Relaxed structures: Ga2BAlN3As

In Ga2BAlN3As, every As atom was replaced by P or Sb. Each began in the structure of Ga2BAlN3As, and the atoms and the lattice relaxed within its symmetry.

Ga2BAlN3As (Pm), relaxed in BLYP (VASP):
{"group": "Pm", "cell": {"a": 5.364, "b": 3.299, "c": 5.713, "beta": 91.22}, "sites": [["Al", "1a", 0.5261, 0, 0.2151], ["As", "1a", 0.3847, 0, 0.8055], ["B", "1b", 0.5231, 0.5, 0.618], ["Ga", "1a", 0.9382, 0, 0.8276], ["Ga", "1b", 0.0157, 0.5, 0.3434], ["N", "1a", 0.8815, 0, 0.1817], ["N", "1b", 0.4107, 0.5, 0.3599], ["N", "1b", 0.8201, 0.5, 0.6488]]}

Ga2BAlN3P (Pm), relaxed in PBEsol (our DFT code):
{"group": "Pm", "cell": {"a": 5.19, "b": 3.184, "c": 5.531, "beta": 91.16}, "sites": [["Al", "1a", 0.5215, 0, 0.2079], ["B", "1b", 0.5186, 0.5, 0.6259], ["Ga", "1a", 0.9457, 0, 0.8285], ["Ga", "1b", 0.0164, 0.5, 0.3452], ["N", "1a", 0.8845, 0, 0.1791], ["N", "1b", 0.4032, 0.5, 0.3605], ["N", "1b", 0.8235, 0.5, 0.6514], ["P", "1a", 0.3866, 0, 0.8015]]}

Ga2BAlN3P (Pm), relaxed in BLYP (VASP):
{"group": "Pm", "cell": {"a": 5.297, "b": 3.245, "c": 5.636, "beta": 90.97}, "sites": [["Al", "1a", 0.5216, 0, 0.2078], ["B", "1b", 0.5183, 0.5, 0.6268], ["Ga", "1a", 0.9496, 0, 0.8271], ["Ga", "1b", 0.0138, 0.5, 0.3437], ["N", "1a", 0.8807, 0, 0.1784], ["N", "1b", 0.4067, 0.5, 0.3612], ["N", "1b", 0.8209, 0.5, 0.6522], ["P", "1a", 0.3884, 0, 0.8028]]}

Ga2BAlN3P (Pm), relaxed in HSE06 (our DFT code):
{"group": "Pm", "cell": {"a": 5.188, "b": 3.184, "c": 5.527, "beta": 91.17}, "sites": [["Al", "1a", 0.5223, 0, 0.2086], ["B", "1b", 0.5191, 0.5, 0.6258], ["Ga", "1a", 0.9442, 0, 0.8285], ["Ga", "1b", 0.0159, 0.5, 0.345], ["N", "1a", 0.8842, 0, 0.1792], ["N", "1b", 0.4037, 0.5, 0.3597], ["N", "1b", 0.8241, 0.5, 0.6516], ["P", "1a", 0.3864, 0, 0.8015]]}

Ga2BAlN3Sb (Pm), relaxed in PBEsol (our DFT code):
{"group": "Pm", "cell": {"a": 5.408, "b": 3.294, "c": 5.794, "beta": 91.38}, "sites": [["Al", "1a", 0.5404, 0, 0.2312], ["B", "1b", 0.5342, 0.5, 0.6001], ["Ga", "1a", 0.9059, 0, 0.8292], ["Ga", "1b", 0.023, 0.5, 0.3432], ["N", "1a", 0.8894, 0, 0.1886], ["N", "1b", 0.4147, 0.5, 0.3561], ["N", "1b", 0.8216, 0.5, 0.6394], ["Sb", "1a", 0.3707, 0, 0.8123]]}

Ga2BAlN3Sb (Pm), relaxed in HSE06 (our DFT code):
{"group": "Pm", "cell": {"a": 5.397, "b": 3.312, "c": 5.754, "beta": 91.35}, "sites": [["Al", "1a", 0.5383, 0, 0.2314], ["B", "1b", 0.5322, 0.5, 0.6032], ["Ga", "1a", 0.9093, 0, 0.8283], ["Ga", "1b", 0.0215, 0.5, 0.3428], ["N", "1a", 0.8877, 0, 0.1885], ["N", "1b", 0.4142, 0.5, 0.3543], ["N", "1b", 0.8237, 0.5, 0.6418], ["Sb", "1a", 0.3731, 0, 0.8098]]}

Ga2BAlN3Sb (Pm), held on the lattice of Ga2BAlN3As, relaxed in r2SCAN (our DFT code):
{"group": "Pm", "cell": {"a": 5.248, "b": 3.234, "c": 5.591, "beta": 91.32}, "sites": [["Al", "1a", 0.5395, 0, 0.2315], ["B", "1b", 0.5317, 0.5, 0.6018], ["Ga", "1a", 0.9036, 0, 0.8319], ["Ga", "1b", 0.0276, 0.5, 0.3435], ["N", "1a", 0.8907, 0, 0.1905], ["N", "1b", 0.4112, 0.5, 0.3488], ["N", "1b", 0.8268, 0.5, 0.6408], ["Sb", "1a", 0.3688, 0, 0.8111]]}

Ga2BAlN3Sb (Pm), held on the lattice of Ga2BAlN3As, relaxed in PBEsol (our DFT code):
{"group": "Pm", "cell": {"a": 5.245, "b": 3.231, "c": 5.589, "beta": 91.36}, "sites": [["Al", "1a", 0.5405, 0, 0.2319], ["B", "1b", 0.5324, 0.5, 0.6008], ["Ga", "1a", 0.9015, 0, 0.8323], ["Ga", "1b", 0.029, 0.5, 0.3441], ["N", "1a", 0.8925, 0, 0.1903], ["N", "1b", 0.4108, 0.5, 0.3495], ["N", "1b", 0.8259, 0.5, 0.6401], ["Sb", "1a", 0.3674, 0, 0.8109]]}

Ga2BAlN3Sb (Pm), held on the lattice of Ga2BAlN3As, relaxed in BLYP (VASP):
{"group": "Pm", "cell": {"a": 5.365, "b": 3.299, "c": 5.714, "beta": 91.22}, "sites": [["Al", "1a", 0.5388, 0, 0.2306], ["B", "1b", 0.5322, 0.5, 0.6014], ["Ga", "1a", 0.9092, 0, 0.83], ["Ga", "1b", 0.0246, 0.5, 0.3426], ["N", "1a", 0.8871, 0, 0.1894], ["N", "1b", 0.4156, 0.5, 0.3527], ["N", "1b", 0.8214, 0.5, 0.6408], ["Sb", "1a", 0.3711, 0, 0.8124]]}

Ga2BAlN3Sb (Pm), held on the lattice of Ga2BAlN3As, relaxed in HSE06 (our DFT code):
{"group": "Pm", "cell": {"a": 5.244, "b": 3.23, "c": 5.585, "beta": 91.38}, "sites": [["Al", "1a", 0.539, 0, 0.2318], ["B", "1b", 0.5313, 0.5, 0.6031], ["Ga", "1a", 0.9044, 0, 0.8314], ["Ga", "1b", 0.0274, 0.5, 0.3435], ["N", "1a", 0.8905, 0, 0.1892], ["N", "1b", 0.4107, 0.5, 0.3495], ["N", "1b", 0.827, 0.5, 0.6413], ["Sb", "1a", 0.3698, 0, 0.81]]}
